Hexagonal Hf3Pd2CuZn3 from first principles

The starting structure is a calculated one from the Alexandria database (agm004505820).

How was it computed?
The geometry is from r2SCAN (VASP, 500 eV cutoff) under symmetry constraints. Values from the machine-learned potential PET-OMat-S follow a separate relaxation.

Computing times, on virtual CPUs of a shared Intel Xeon server
Method | k-points | One run
r2SCAN (VASP) | 5×5×9 | not given
r2SCAN (GPAW) | 5×5×9 | 23 min on 8 CPUs
TM (VASP) | 5×5×9 | not given
PET-OMat-S | n/a | under 1 s on 1 CPU
One run is the wall time to compute the 9-atom cell from scratch, at fixed geometry with those k-points, plus any analysis of its bands, orbitals and charges, which differs between methods.

The density of states is a broadened average over interpolated bands, and can be 20% or more from the value at the Fermi level itself.

Where are the atoms?
Hexagonal, P-62m (No. 189), with a = 7.108 Å, c = 3.380 Å
Cu 1a (0, 0, 0)
Zn 3g (0, 0.7431, 1/2)
Pd 2d (1/3, 2/3, 1/2)
Hf 3f (0, 0.4002, 0)

What does the calculation predict?
Property | Method and value
Formation energy (eV/atom) | r2SCAN gives −0.475, PET-OMat-S gives −0.452
Bulk modulus (GPa) | PET-OMat-S gives 123
Density of states within 0.4 eV of E_F (states/eV per atom) | r2SCAN gives 0.57

What is known of its stability?
At 0 K, PBEsol in the program VASP finds no imaginary vibration at the zone centre.